Relaxed structures: YSc2Al

In YSc2Al, one Y atom in 8 was replaced by La or Hf. All runs used one cell of 32 atoms, in which the atoms and the lattice relaxed.

YSc2Al (P4/mmm), relaxed in r2SCAN:
{"group": "P4/mmm", "cell": {"a": 4.542, "c": 4.574}, "sites": [["Al", "1c", 0.5, 0.5, 0], ["Sc", "2e", 0, 0.5, 0.5], ["Y", "1a", 0, 0, 0]]}

YSc2Al (P4/mmm), relaxed in PBEsol:
{"group": "P4/mmm", "cell": {"a": 4.481, "c": 4.523}, "sites": [["Al", "1c", 0.5, 0.5, 0], ["Sc", "2e", 0, 0.5, 0.5], ["Y", "1a", 0, 0, 0]]}

YSc2Al (P4/mmm), relaxed in r2SCAN+SOC:
{"group": "P4/mmm", "cell": {"a": 4.542, "c": 4.575}, "sites": [["Al", "1c", 0.5, 0.5, 0], ["Sc", "2e", 0, 0.5, 0.5], ["Y", "1a", 0, 0, 0]]}

YSc2Al (P4/mmm), relaxed in HSE06:
{"group": "P4/mmm", "cell": {"a": 4.555, "c": 4.596}, "sites": [["Al", "1c", 0.5, 0.5, 0], ["Sc", "2e", 0, 0.5, 0.5], ["Y", "1a", 0, 0, 0]]}

YSc2Al (P4/mmm), relaxed in HISS:
{"group": "P4/mmm", "cell": {"a": 4.572, "c": 4.607}, "sites": [["Al", "1c", 0.5, 0.5, 0], ["Sc", "2e", 0, 0.5, 0.5], ["Y", "1a", 0, 0, 0]]}

La substituting for Y in YSc2Al (P4/mmm), 1 in 8, relaxed in r2SCAN:
{"group": "I4/mmm", "cell": {"a": 12.895, "c": 9.144}, "sites": [["Al", "8i", 0, 0.2539, 0], ["Al", "8j", 0, 0.2501, 0.5], ["La", "2a", 0, 0, 0], ["Sc", "16k", 0.125, 0.375, 0.25], ["Sc", "16m", 0.125, 0.125, 0.2492], ["Y", "2b", 0, 0, 0.5], ["Y", "4c", 0, 0.5, 0], ["Y", "8h", 0.2485, 0.2485, 0.5]]}

La substituting for Y in YSc2Al (P4/mmm), 1 in 8, relaxed in PBEsol:
{"group": "I4/mmm", "cell": {"a": 12.718, "c": 9.043}, "sites": [["Al", "8i", 0, 0.2537, 0], ["Al", "8j", 0, 0.2501, 0.5], ["La", "2a", 0, 0, 0], ["Sc", "16k", 0.125, 0.375, 0.25], ["Sc", "16m", 0.1251, 0.1251, 0.2496], ["Y", "2b", 0, 0, 0.5], ["Y", "4c", 0, 0.5, 0], ["Y", "8h", 0.2487, 0.2487, 0.5]]}

La substituting for Y in YSc2Al (P4/mmm), 1 in 8, relaxed in r2SCAN+SOC:
{"group": "I4/mmm", "cell": {"a": 12.894, "c": 9.147}, "sites": [["Al", "8i", 0, 0.2539, 0], ["Al", "8j", 0, 0.2501, 0.5], ["La", "2a", 0, 0, 0], ["Sc", "16k", 0.125, 0.375, 0.25], ["Sc", "16m", 0.125, 0.125, 0.2493], ["Y", "2b", 0, 0, 0.5], ["Y", "4c", 0, 0.5, 0], ["Y", "8h", 0.2486, 0.2486, 0.5]]}

La substituting for Y in YSc2Al (P4/mmm), 1 in 8, relaxed in HSE06:
{"group": "I4/mmm", "cell": {"a": 12.927, "c": 9.193}, "sites": [["Al", "8i", 0, 0.2539, 0], ["Al", "8j", 0, 0.2504, 0.5], ["La", "2a", 0, 0, 0], ["Sc", "16k", 0.1249, 0.3751, 0.25], ["Sc", "16m", 0.1251, 0.1251, 0.2491], ["Y", "2b", 0, 0, 0.5], ["Y", "4c", 0, 0.5, 0], ["Y", "8h", 0.2484, 0.2484, 0.5]]}

Hf substituting for Y in YSc2Al (P4/mmm), 1 in 8, relaxed in r2SCAN:
{"group": "I4/mmm", "cell": {"a": 12.778, "c": 9.11}, "sites": [["Al", "8i", 0, 0.2462, 0], ["Al", "8j", 0, 0.2497, 0.5], ["Hf", "2a", 0, 0, 0], ["Sc", "16k", 0.1257, 0.3743, 0.25], ["Sc", "16m", 0.1221, 0.1221, 0.2404], ["Y", "2b", 0, 0, 0.5], ["Y", "4c", 0, 0.5, 0], ["Y", "8h", 0.2481, 0.2481, 0.5]]}

Hf substituting for Y in YSc2Al (P4/mmm), 1 in 8, relaxed in PBEsol:
{"group": "I4/mmm", "cell": {"a": 12.612, "c": 9.004}, "sites": [["Al", "8i", 0, 0.2463, 0], ["Al", "8j", 0, 0.2496, 0.5], ["Hf", "2a", 0, 0, 0], ["Sc", "16k", 0.1255, 0.3745, 0.25], ["Sc", "16m", 0.1225, 0.1225, 0.2417], ["Y", "2b", 0, 0, 0.5], ["Y", "4c", 0, 0.5, 0], ["Y", "8h", 0.2486, 0.2486, 0.5]]}

Hf substituting for Y in YSc2Al (P4/mmm), 1 in 8, relaxed in r2SCAN+SOC:
{"group": "I4/mmm", "cell": {"a": 12.777, "c": 9.11}, "sites": [["Al", "8i", 0, 0.246, 0], ["Al", "8j", 0, 0.2497, 0.5], ["Hf", "2a", 0, 0, 0], ["Sc", "16k", 0.1257, 0.3743, 0.25], ["Sc", "16m", 0.1221, 0.1221, 0.2406], ["Y", "2b", 0, 0, 0.5], ["Y", "4c", 0, 0.5, 0], ["Y", "8h", 0.248, 0.248, 0.5]]}

Hf substituting for Y in YSc2Al (P4/mmm), 1 in 8, relaxed in HSE06:
{"group": "I4/mmm", "cell": {"a": 12.824, "c": 9.157}, "sites": [["Al", "8i", 0, 0.2466, 0], ["Al", "8j", 0, 0.25, 0.5], ["Hf", "2a", 0, 0, 0], ["Sc", "16k", 0.126, 0.374, 0.25], ["Sc", "16m", 0.122, 0.122, 0.2386], ["Y", "2b", 0, 0, 0.5], ["Y", "4c", 0, 0.5, 0], ["Y", "8h", 0.2467, 0.2467, 0.5]]}

Hf substituting for Y in YSc2Al (P4/mmm), 1 in 8, relaxed in HISS:
{"group": "I4/mmm", "cell": {"a": 12.871, "c": 9.186}, "sites": [["Al", "8i", 0, 0.2463, 0], ["Al", "8j", 0, 0.2499, 0.5], ["Hf", "2a", 0, 0, 0], ["Sc", "16k", 0.1264, 0.3736, 0.25], ["Sc", "16m", 0.1217, 0.1217, 0.2374], ["Y", "2b", 0, 0, 0.5], ["Y", "4c", 0, 0.5, 0], ["Y", "8h", 0.2455, 0.2455, 0.5]]}
